Relaxed structures: Zr2InN

In Zr2InN, one N atom in 8 was replaced by F, Cl or As. All runs used one cell of 32 atoms, in which the atoms and the lattice relaxed.

F substituting for N in Zr2InN (P63/mmc), 1 in 8, relaxed in r2SCAN:
{"group": "P-3m1", "cell": {"a": 6.58, "c": 15.03}, "sites": [["F", "1a", 0, 0, 0], ["In", "2d", "1/3", "2/3", 0.7452], ["In", "6i", 0.1669, 0.3337, 0.251], ["N", "1b", 0, 0, 0.5], ["N", "3e", 0, 0.5, 0], ["N", "3f", 0, 0.5, 0.5], ["Zr", "2d", "1/3", "2/3", 0.0833], ["Zr", "2d", "1/3", "2/3", 0.4174], ["Zr", "6i", 0.1664, 0.3327, 0.5834], ["Zr", "6i", 0.1781, 0.3563, 0.9109]]}

F substituting for N in Zr2InN (P63/mmc), 1 in 8, relaxed in PBEsol:
{"group": "P-3m1", "cell": {"a": 6.528, "c": 14.878}, "sites": [["F", "1a", 0, 0, 0], ["In", "2d", "1/3", "2/3", 0.7462], ["In", "6i", 0.1667, 0.3334, 0.2507], ["N", "1b", 0, 0, 0.5], ["N", "3e", 0, 0.5, 0], ["N", "3f", 0, 0.5, 0.5], ["Zr", "2d", "1/3", "2/3", 0.0833], ["Zr", "2d", "1/3", "2/3", 0.4174], ["Zr", "6i", 0.1665, 0.333, 0.5834], ["Zr", "6i", 0.1768, 0.3537, 0.912]]}

F substituting for N in Zr2InN (P63/mmc), 1 in 8, relaxed in HSE06:
{"group": "P-3m1", "cell": {"a": 6.553, "c": 15.007}, "sites": [["F", "1a", 0, 0, 0], ["In", "2d", "1/3", "2/3", 0.7453], ["In", "6i", 0.1668, 0.3336, 0.2508], ["N", "1b", 0, 0, 0.5], ["N", "3e", 0, 0.5, 0], ["N", "3f", 0, 0.5, 0.5], ["Zr", "2d", "1/3", "2/3", 0.0827], ["Zr", "2d", "1/3", "2/3", 0.4178], ["Zr", "6i", 0.1663, 0.3327, 0.5831], ["Zr", "6i", 0.1785, 0.357, 0.9115]]}

Cl substituting for N in Zr2InN (P63/mmc), 1 in 8, relaxed in r2SCAN:
{"group": "P-3m1", "cell": {"a": 6.646, "c": 14.967}, "sites": [["Cl", "1a", 0, 0, 0], ["In", "2d", "1/3", "2/3", 0.7429], ["In", "6i", 0.1674, 0.3349, 0.2519], ["N", "1b", 0, 0, 0.5], ["N", "3e", 0, 0.5, 0], ["N", "3f", 0, 0.5, 0.5], ["Zr", "2d", "1/3", "2/3", 0.0834], ["Zr", "2d", "1/3", "2/3", 0.4181], ["Zr", "6i", 0.1663, 0.3327, 0.5825], ["Zr", "6i", 0.1795, 0.359, 0.9091]]}

Cl substituting for N in Zr2InN (P63/mmc), 1 in 8, relaxed in PBEsol:
{"group": "P-3m1", "cell": {"a": 6.587, "c": 14.838}, "sites": [["Cl", "1a", 0, 0, 0], ["In", "2d", "1/3", "2/3", 0.7439], ["In", "6i", 0.1672, 0.3344, 0.2516], ["N", "1b", 0, 0, 0.5], ["N", "3e", 0, 0.5, 0], ["N", "3f", 0, 0.5, 0.5], ["Zr", "2d", "1/3", "2/3", 0.0834], ["Zr", "2d", "1/3", "2/3", 0.4178], ["Zr", "6i", 0.1664, 0.3328, 0.5826], ["Zr", "6i", 0.1782, 0.3564, 0.9104]]}

Cl substituting for N in Zr2InN (P63/mmc), 1 in 8, relaxed in HSE06:
{"group": "P-3m1", "cell": {"a": 6.624, "c": 14.907}, "sites": [["Cl", "1a", 0, 0, 0], ["In", "2d", "1/3", "2/3", 0.7433], ["In", "6i", 0.1672, 0.3344, 0.2519], ["N", "1b", 0, 0, 0.5], ["N", "3e", 0, 0.5, 0], ["N", "3f", 0, 0.5, 0.5], ["Zr", "2d", "1/3", "2/3", 0.0831], ["Zr", "2d", "1/3", "2/3", 0.4187], ["Zr", "6i", 0.1663, 0.3327, 0.5819], ["Zr", "6i", 0.1791, 0.3582, 0.91]]}

As substituting for N in Zr2InN (P63/mmc), 1 in 8, relaxed in r2SCAN:
{"group": "P-3m1", "cell": {"a": 6.706, "c": 14.923}, "sites": [["As", "1a", 0, 0, 0], ["In", "2d", "1/3", "2/3", 0.7406], ["In", "6i", 0.1682, 0.3364, 0.2525], ["N", "1b", 0, 0, 0.5], ["N", "3e", 0, 0.5, 0], ["N", "3f", 0, 0.5, 0.5], ["Zr", "2d", "1/3", "2/3", 0.0834], ["Zr", "2d", "1/3", "2/3", 0.4196], ["Zr", "6i", 0.166, 0.3321, 0.5814], ["Zr", "6i", 0.181, 0.3621, 0.9088]]}

As substituting for N in Zr2InN (P63/mmc), 1 in 8, relaxed in PBEsol:
{"group": "P-3m1", "cell": {"a": 6.648, "c": 14.8}, "sites": [["As", "1a", 0, 0, 0], ["In", "2d", "1/3", "2/3", 0.7407], ["In", "6i", 0.1678, 0.3356, 0.2524], ["N", "1b", 0, 0, 0.5], ["N", "3e", 0, 0.5, 0], ["N", "3f", 0, 0.5, 0.5], ["Zr", "2d", "1/3", "2/3", 0.0831], ["Zr", "2d", "1/3", "2/3", 0.4195], ["Zr", "6i", 0.1661, 0.3323, 0.5813], ["Zr", "6i", 0.181, 0.3619, 0.9089]]}

As substituting for N in Zr2InN (P63/mmc), 1 in 8, relaxed in HSE06:
{"group": "P-3m1", "cell": {"a": 6.679, "c": 14.892}, "sites": [["As", "1a", 0, 0, 0], ["In", "2d", "1/3", "2/3", 0.7408], ["In", "6i", 0.1679, 0.3357, 0.2525], ["N", "1b", 0, 0, 0.5], ["N", "3e", 0, 0.5, 0], ["N", "3f", 0, 0.5, 0.5], ["Zr", "2d", "1/3", "2/3", 0.0831], ["Zr", "2d", "1/3", "2/3", 0.4201], ["Zr", "6i", 0.1661, 0.3322, 0.5808], ["Zr", "6i", 0.181, 0.362, 0.9093]]}
